Relaxed structures: Al3B2P5

In Al3B2P5, a fraction x of the Al atoms was replaced by Ga. Every composition used one cell of 10 atoms with 3 of these sites, and the atoms and the lattice relaxed.

Al3B2P5 (Imm2), relaxed in HSE06 (our DFT code):
{"group": "Imm2", "cell": {"a": 3.558, "b": 18.377, "c": 5.068}, "sites": [["Al", "2a", 0, 0, 0.9969], ["Al", "4d", 0, 0.3875, 0.0019], ["B", "4d", 0, 0.209, 0.0141], ["P", "2b", 0, 0.5, 0.2111], ["P", "4d", 0, 0.1153, 0.2123], ["P", "4d", 0, 0.2868, 0.2927]]}

Al3B2P5 (Imm2), relaxed in AM05 (VASP):
{"group": "Imm2", "cell": {"a": 3.548, "b": 18.384, "c": 5.059}, "sites": [["Al", "2b", 0, 0.5, 0.0017], ["Al", "4d", 0, 0.1129, 0.9972], ["B", "4d", 0, 0.2907, 0.9863], ["P", "2a", 0, 0, 0.7907], ["P", "4d", 0, 0.2137, 0.706], ["P", "4d", 0, 0.3843, 0.7893]]}

Al3B2P5 (Imm2), relaxed in r2SCAN+rVV10 (our DFT code):
{"group": "Imm2", "cell": {"a": 3.565, "b": 18.382, "c": 5.068}, "sites": [["Al", "2a", 0, 0, 0.9969], ["Al", "4d", 0, 0.3878, 0.0017], ["B", "4d", 0, 0.2089, 0.0142], ["P", "2b", 0, 0.5, 0.212], ["P", "4d", 0, 0.115, 0.213], ["P", "4d", 0, 0.2871, 0.2916]]}

Al3B2P5 (Imm2), relaxed in MS1 (VASP):
{"group": "Imm2", "cell": {"a": 3.576, "b": 18.386, "c": 5.084}, "sites": [["Al", "2b", 0, 0.5, 0.0042], ["Al", "4d", 0, 0.1123, 0.999], ["B", "4d", 0, 0.2912, 0.9852], ["P", "2a", 0, 0, 0.7875], ["P", "4d", 0, 0.2129, 0.7084], ["P", "4d", 0, 0.3849, 0.7865]]}

Al3B2P5 (Imm2), relaxed in HISS (our DFT code):
{"group": "Imm2", "cell": {"a": 3.547, "b": 18.312, "c": 5.054}, "sites": [["Al", "2b", 0, 0.5, 0.9966], ["Al", "4d", 0, 0.1124, 0.0017], ["B", "4d", 0, 0.2911, 0.0141], ["P", "2a", 0, 0, 0.2119], ["P", "4d", 0, 0.213, 0.2921], ["P", "4d", 0, 0.3849, 0.2128]]}

Al3B2P5 (Imm2), relaxed in LDA (CP2K):
{"group": "Imm2", "cell": {"a": 3.527, "b": 18.228, "c": 5.022}, "sites": [["Al", "2b", 0, 0.5, 0.0025], ["Al", "4d", 0, 0.1127, 0.9978], ["B", "4d", 0, 0.2909, 0.9864], ["P", "2a", 0, 0, 0.7893], ["P", "4d", 0, 0.2134, 0.707], ["P", "4d", 0, 0.3846, 0.7879]]}

Al2GaB2P5 (Cm), relaxed in PBEsol (our DFT code):
{"group": "Cm", "cell": {"a": 19.019, "b": 3.549, "c": 5.039, "beta": 105.28}, "sites": [["Al", "2a", 0, 0.5, 0.5021], ["Al", "2a", 0.1123, 0, 0.1093], ["B", "2a", 0.2096, 0.5, 0.6963], ["B", "2a", 0.2914, 0, 0.2778], ["Ga", "2a", 0.3863, 0.5, 0.8837], ["P", "2a", 0.116, 0.5, 0.4054], ["P", "2a", 0.2139, 0, 0.9206], ["P", "2a", 0.2868, 0.5, 0.4937], ["P", "2a", 0.3846, 0, 0.1716], ["P", "2a", 0.4991, 0.5, 0.7894]]}

Al2GaB2P5 (Cm), relaxed in r2SCAN (our DFT code):
{"group": "Cm", "cell": {"a": 19.044, "b": 3.574, "c": 5.063, "beta": 105.33}, "sites": [["Al", "2a", 0.1117, 0, 0.1103], ["Al", "2a", 0.5, 0, 0.5042], ["B", "2a", 0.209, 0.5, 0.6946], ["B", "2a", 0.2919, 0, 0.2772], ["Ga", "2a", 0.3871, 0.5, 0.8858], ["P", "2a", 0.1151, 0.5, 0.402], ["P", "2a", 0.2131, 0, 0.9221], ["P", "2a", 0.2875, 0.5, 0.4966], ["P", "2a", 0.3854, 0, 0.1705], ["P", "2a", 0.4994, 0.5, 0.7867]]}

Al2GaB2P5 (Cm), relaxed in AM05 (VASP):
{"group": "Cm", "cell": {"a": 19.018, "b": 3.55, "c": 5.042, "beta": 105.3}, "sites": [["Al", "2a", 0, 0.5, 0.5022], ["Al", "2a", 0.1122, 0, 0.1092], ["B", "2a", 0.2096, 0.5, 0.6963], ["B", "2a", 0.2914, 0, 0.2779], ["Ga", "2a", 0.3863, 0.5, 0.884], ["P", "2a", 0.1159, 0.5, 0.4053], ["P", "2a", 0.2138, 0, 0.9206], ["P", "2a", 0.2869, 0.5, 0.4939], ["P", "2a", 0.3846, 0, 0.1712], ["P", "2a", 0.499, 0.5, 0.7892]]}

Al2GaB2P5 (Cm), relaxed in r2SCAN+rVV10 (our DFT code):
{"group": "Cm", "cell": {"a": 19.019, "b": 3.565, "c": 5.052, "beta": 105.31}, "sites": [["Al", "2a", 0, 0.5, 0.4964], ["Al", "2a", 0.3883, 0.5, 0.8901], ["B", "2a", 0.2081, 0.5, 0.7224], ["B", "2a", 0.2909, 0, 0.3049], ["Ga", "2a", 0.113, 0, 0.1147], ["P", "2a", 0.0007, 0, 0.2129], ["P", "2a", 0.1147, 0.5, 0.8294], ["P", "2a", 0.2125, 0, 0.5036], ["P", "2a", 0.2868, 0.5, 0.0779], ["P", "2a", 0.3848, 0, 0.5976]]}

Al2GaB2P5 (Cm), relaxed in MS1 (VASP):
{"group": "Cm", "cell": {"a": 19.044, "b": 3.572, "c": 5.065, "beta": 105.32}, "sites": [["Al", "2a", 0.0002, 0.5, 0.4957], ["Al", "2a", 0.3882, 0.5, 0.8888], ["B", "2a", 0.2082, 0.5, 0.723], ["B", "2a", 0.291, 0, 0.3051], ["Ga", "2a", 0.1129, 0, 0.115], ["P", "2a", 0.0005, 0, 0.2132], ["P", "2a", 0.1148, 0.5, 0.8305], ["P", "2a", 0.2126, 0, 0.5036], ["P", "2a", 0.2869, 0.5, 0.0777], ["P", "2a", 0.3848, 0, 0.5974]]}

Al2GaB2P5 (Cm), relaxed in HISS (our DFT code):
{"group": "Cm", "cell": {"a": 18.955, "b": 3.549, "c": 5.04, "beta": 105.35}, "sites": [["Al", "2a", 0.0001, 0.5, 0.4963], ["Al", "2a", 0.3881, 0.5, 0.8899], ["B", "2a", 0.2083, 0.5, 0.7223], ["B", "2a", 0.2909, 0, 0.3047], ["Ga", "2a", 0.113, 0, 0.1146], ["P", "2a", 0.0006, 0, 0.213], ["P", "2a", 0.1149, 0.5, 0.8295], ["P", "2a", 0.2126, 0, 0.5039], ["P", "2a", 0.2868, 0.5, 0.0784], ["P", "2a", 0.3847, 0, 0.5974]]}

Al2GaB2P5 (Cm), relaxed in LDA (CP2K):
{"group": "Cm", "cell": {"a": 18.866, "b": 3.529, "c": 5.008, "beta": 105.3}, "sites": [["Al", "2a", 0, 0.5, 0.4969], ["Al", "2a", 0.3878, 0.5, 0.8901], ["B", "2a", 0.2085, 0.5, 0.7221], ["B", "2a", 0.2907, 0, 0.304], ["Ga", "2a", 0.1134, 0, 0.1157], ["P", "2a", 0.0006, 0, 0.2121], ["P", "2a", 0.1151, 0.5, 0.8283], ["P", "2a", 0.213, 0, 0.5054], ["P", "2a", 0.2865, 0.5, 0.0789], ["P", "2a", 0.3844, 0, 0.5964]]}

AlGa2B2P5 (Imm2), relaxed in PBEsol (our DFT code):
{"group": "Imm2", "cell": {"a": 3.551, "b": 18.301, "c": 5.025}, "sites": [["Al", "2b", 0, 0.5, 0.0027], ["B", "4d", 0, 0.2911, 0.9867], ["Ga", "4d", 0, 0.113, 0.9973], ["P", "2a", 0, 0, 0.7896], ["P", "4d", 0, 0.2133, 0.7075], ["P", "4d", 0, 0.3844, 0.7873]]}

AlGa2B2P5 (Imm2), relaxed in r2SCAN (our DFT code):
{"group": "Imm2", "cell": {"a": 3.574, "b": 18.328, "c": 5.049}, "sites": [["Al", "2b", 0, 0.5, 0.0049], ["B", "4d", 0, 0.2917, 0.9855], ["Ga", "4d", 0, 0.1124, 0.9986], ["P", "2a", 0, 0, 0.7869], ["P", "4d", 0, 0.2127, 0.7095], ["P", "4d", 0, 0.3852, 0.7854]]}

AlGa2B2P5 (Imm2), relaxed in LDA (CP2K):
{"group": "Imm2", "cell": {"a": 3.532, "b": 18.163, "c": 4.996}, "sites": [["Al", "2b", 0, 0.5, 0.0036], ["B", "4d", 0, 0.2913, 0.9867], ["Ga", "4d", 0, 0.1128, 0.9976], ["P", "2a", 0, 0, 0.7877], ["P", "4d", 0, 0.2132, 0.7081], ["P", "4d", 0, 0.3847, 0.787]]}

Ga3B2P5 (Imm2), relaxed in HSE06 (our DFT code):
{"group": "Imm2", "cell": {"a": 3.567, "b": 18.231, "c": 5.062}, "sites": [["B", "4d", 0, 0.2083, 0.0134], ["Ga", "2a", 0, 0, 0.9956], ["Ga", "4d", 0, 0.3875, 0.001], ["P", "2b", 0, 0.5, 0.2136], ["P", "4d", 0, 0.1148, 0.2142], ["P", "4d", 0, 0.2868, 0.2917]]}

Ga3B2P5 (Imm2), relaxed in PBEsol (our DFT code):
{"group": "Imm2", "cell": {"a": 3.552, "b": 18.164, "c": 5.042}, "sites": [["B", "4d", 0, 0.2084, 0.0124], ["Ga", "2a", 0, 0, 0.9967], ["Ga", "4d", 0, 0.3873, 0.0016], ["P", "2b", 0, 0.5, 0.2132], ["P", "4d", 0, 0.1149, 0.2138], ["P", "4d", 0, 0.2866, 0.2922]]}

Ga3B2P5 (Imm2), relaxed in r2SCAN (our DFT code):
{"group": "Imm2", "cell": {"a": 3.574, "b": 18.214, "c": 5.062}, "sites": [["B", "4d", 0, 0.2921, 0.0136], ["Ga", "2b", 0, 0.5, 0.9953], ["Ga", "4d", 0, 0.1121, 0.0006], ["P", "2a", 0, 0, 0.2151], ["P", "4d", 0, 0.2127, 0.2902], ["P", "4d", 0, 0.3857, 0.2155]]}

Ga3B2P5 (Imm2), relaxed in AM05 (VASP):
{"group": "Imm2", "cell": {"a": 3.553, "b": 18.156, "c": 5.045}, "sites": [["B", "4d", 0, 0.2917, 0.0124], ["Ga", "2b", 0, 0.5, 0.9963], ["Ga", "4d", 0, 0.1126, 0.0014], ["P", "2a", 0, 0, 0.2137], ["P", "4d", 0, 0.2133, 0.292], ["P", "4d", 0, 0.3852, 0.2142]]}

Ga3B2P5 (Imm2), relaxed in r2SCAN+rVV10 (our DFT code):
{"group": "Imm2", "cell": {"a": 3.563, "b": 18.179, "c": 5.05}, "sites": [["B", "4d", 0, 0.292, 0.9869], ["Ga", "2b", 0, 0.5, 0.0041], ["Ga", "4d", 0, 0.1121, 0.9991], ["P", "2a", 0, 0, 0.7851], ["P", "4d", 0, 0.2128, 0.7098], ["P", "4d", 0, 0.3857, 0.7847]]}

Ga3B2P5 (Imm2), relaxed in MS1 (VASP):
{"group": "Imm2", "cell": {"a": 3.57, "b": 18.205, "c": 5.069}, "sites": [["B", "4d", 0, 0.2919, 0.0158], ["Ga", "2b", 0, 0.5, 0.9912], ["Ga", "4d", 0, 0.1121, 0.9989], ["P", "2a", 0, 0, 0.214], ["P", "4d", 0, 0.2126, 0.292], ["P", "4d", 0, 0.3857, 0.2158]]}

Ga3B2P5 (Imm2), relaxed in HISS (our DFT code):
{"group": "Imm2", "cell": {"a": 3.552, "b": 18.124, "c": 5.04}, "sites": [["B", "4d", 0, 0.292, 0.9869], ["Ga", "2b", 0, 0.5, 0.0045], ["Ga", "4d", 0, 0.1121, 0.9992], ["P", "2a", 0, 0, 0.7849], ["P", "4d", 0, 0.2128, 0.7095], ["P", "4d", 0, 0.3856, 0.7847]]}

Ga3B2P5 (Imm2), relaxed in LDA (CP2K):
{"group": "Imm2", "cell": {"a": 3.533, "b": 18.043, "c": 5.012}, "sites": [["B", "4d", 0, 0.2918, 0.9875], ["Ga", "2b", 0, 0.5, 0.0034], ["Ga", "4d", 0, 0.1125, 0.9986], ["P", "2a", 0, 0, 0.7861], ["P", "4d", 0, 0.2133, 0.7083], ["P", "4d", 0, 0.3852, 0.7858]]}
